Crystal record: Ba5Mg6 (P-6m2)

This crystal was derived from Ba5Al6 (P-6m2) by replacing Al by Mg.

The geometry is from r2SCAN (our DFT code, 500 eV cutoff) under symmetry constraints. Values from the hybrid HSE06 (our DFT code), PBEsol (our DFT code) and the machine-learned potential PET-OMat-S follow a separate relaxation.

Computing times, on virtual CPUs of a shared AMD EPYC server
Method | k-points | One run
r2SCAN (our DFT code) | 6×6×3 | 67 s on 1 CPU
PBEsol (our DFT code) | 6×6×3 | 33 s on 1 CPU
SCAN+rVV10 (VASP) | 6×6×3 | not given
TPSS (VASP) | 6×6×3 | not given
HSE06 (our DFT code) | 6×6×3 | 54 s on 8 CPUs
PET-OMat-S | n/a | under 1 s on 1 CPU
One run is the wall time to compute the 11-atom cell from scratch, at fixed geometry with those k-points, plus any analysis of its bands, orbitals and charges, which differs between methods.

HSE06 tends to make a metal's bands too wide and its moments too large, so a GGA is often nearer to measurement. The density of states is a broadened average over interpolated bands, and can be 20% or more from the value at the Fermi level itself.

data_Ba5Mg6
_symmetry_space_group_name_H-M 'P-6m2'
_symmetry_Int_Tables_number 187
_cell_length_a 6.51
_cell_length_b 6.51
_cell_length_c 12.137
_cell_angle_alpha 90
_cell_angle_beta 90
_cell_angle_gamma 120
loop_
_atom_site_label
_atom_site_fract_x
_atom_site_fract_y
_atom_site_fract_z
Mg1 0 0 0
Mg2 0.6667 0.3333 0.3009
Mg3 0.0101 0.5051 0.5
Ba1 0.6667 0.3333 0
Ba2 0 0 0.3263
Ba3 0.3333 0.6667 0.1907

At 0 K, PBEsol finds no imaginary vibration at the zone centre, though PET-OMat-S finds a vibration that is very soft or unstable.

Property | r2SCAN | HSE06 | PBEsol | PET-OMat-S
Formation energy (eV/atom) | −0.051 | −0.054 | −0.051 | −0.037
Volume per atom (Å³) | 40.50 | 40.94 | 38.13 | 40.24
Bulk modulus (GPa) | 17 | 16 | 18 | 15
Density of states within 0.4 eV of E_F (states/eV per atom) | 0.99 | 0.89 | 1.02 | n/a
Shear modulus (GPa) | 9 | 8 | 9 | 6
Debye temperature from elasticity (K) | 163 | 160 | 159 | 134

It has no band gap in r2SCAN, and the states at the Fermi level are mainly Ba d and Mg p. It has none in HSE06 either. Local-orbital rev-vdW-DF2 in the program CP2K has no result, as it failed a test of convergence.